Trigonal HfZrSiSe6 from first principles

This crystal was built from HfZrTiO6 (P3m1; itself made from ZrO2 by substitution) by replacing Ti by Sn, then replacing O by Se, then replacing Sn by Si.

Structure relaxed by PBEsol in the program GPAW. Relaxed separately: the machine-learned potential PET-OMat-S.

Computing times, on virtual CPUs of a shared Intel Xeon server
Method | k-points | One run
PBEsol (GPAW) | 8×8×3 | 1.7 min on 2 CPUs
LAK (VASP) | 8×8×3 | not given
HSE06 (VASP) | 4×4×2 | not given
PET-OMat-S | n/a | under 1 s on 1 CPU
One run is the wall time to compute the 9-atom cell from scratch, at fixed geometry with those k-points, plus any analysis of its bands, orbitals and charges, which differs between methods.

The cell's proportions changed by 34% as it relaxed. A machine-learned potential finds that this structure, once disturbed, distorts and gains at least 334 meV per atom. The density of states is a broadened average over interpolated bands, and can be 20% or more from the value at the Fermi level itself.

The crystal is trigonal (P3m1). Its primitive cell in fractional coordinates:
a, b, c = 4.893, 4.893, 9.016 Å; α, β, γ = 90°, 90°, 120°
Se 0.6667 0.3333 0.9642
Se 0 0 0.708
Se 0.3333 0.6667 0.6168
Se 0.6667 0.3333 0.3658
Se 0 0 0.3002
Se 0.3333 0.6667 0.0457
Si 0.3333 0.6667 0.3325
Zr 0.6667 0.3333 0.6644
Hf 0 0 0.0024

Method | Formation energy (eV/atom) | Volume per atom (Å³) | Density of states at E_F (states/eV per atom)
PBEsol | −0.648 | 20.77 | 0.45
PET-OMat-S | −0.569 | 21.63 | n/a

It has no band gap in PBEsol.

At 0 K, PET-OMat-S finds it unstable, with imaginary vibration at the zone centre (down to 108i cm⁻¹).